Crystal record: Pd2PtCd2O8 (C2/m)

Pd2PtCd2O8 was modelled from Pd3Zn2O8 (C2/m) by replacing 33.3% of the Pd by Pt in an ordered pattern, then replacing Zn by Cd.

Method
VASP relaxed the cell in r2SCAN, with PBE PAW potentials (O, Pd, Cd, Pt), a 520 eV cutoff, Gaussian smearing of 0.02 eV. That geometry also served for the hybrid HSE06 (VASP). A copy was also relaxed with PBEsol (GPAW).

Computing times, on virtual CPUs of a shared Intel Xeon server
Method | k-points | One run
r2SCAN (VASP) | 5×5×5 | not given
PBEsol (GPAW) | 5×5×5 | 3.3 min on 6 CPUs
HSE12 (VASP) | 3×3×3 | not given
HSE06 (VASP) | 3×3×3 | not given
One run is the wall time to compute the 13-atom cell from scratch, at fixed geometry with those k-points, plus any analysis of its bands, orbitals and charges, which differs between methods.

Spin-orbit coupling is left out of the properties listed below, though the crystal holds Pt. Optical values are for the mean permittivity over polarisations, from direct transitions, broadened by 0.1 eV or more, and lack excitons, local fields and phonons. They have a k-mesh of their own (8×8×8), which can leave them a few per cent off. For HSE06 they come from the transitions of r2SCAN, all moved by the difference between the direct gaps, which can jump by a few tenths of an eV where that gap changes its k-point or its bands. The onset of absorption is not the band gap. In tests on known crystals, it was typically 23% too low in PBEsol and 8% too low in r2SCAN, but 9% too high with the hybrid HSE06.

Properties
Band gap (eV): r2SCAN gives 1.31, HSE06 gives 2.55, PBEsol gives 1.04
Formation energy (eV/atom): r2SCAN gives −0.834, PBEsol gives −0.697
Volume per atom (Å³): r2SCAN gives 12.63, PBEsol gives 12.48
Onset of strong absorption (10 per μm), in eV: r2SCAN gives 1.91, HSE06 gives 3.07, PBEsol gives 1.62

In r2SCAN the gap is indirect; the valence edge is mainly O p and Pd d; the conduction edge is mainly Pd d and O p.

Stability
At 0 K, the machine-learned potential MACE-MPA-0 finds no imaginary vibration in a supercell of 26 atoms.

Structure
The crystal is monoclinic (C2/m). Its primitive cell in fractional coordinates:
a, b, c = 6.211, 6.211, 5.248 Å; α, β, γ = 106.21°, 106.21°, 58.92°
O 0.0999 0.0999 0.4026
O 0.9001 0.9001 0.5974
O 0.3941 0.3941 0.5602
O 0.6059 0.6059 0.4398
O 0.8891 0.3323 0.886
O 0.1109 0.6677 0.114
O 0.6677 0.1109 0.114
O 0.3323 0.8891 0.886
Cd 0.285 0.285 0.852
Cd 0.715 0.715 0.148
Pt 0 0 0
Pd 0.7465 0.2535 0.5
Pd 0.2535 0.7465 0.5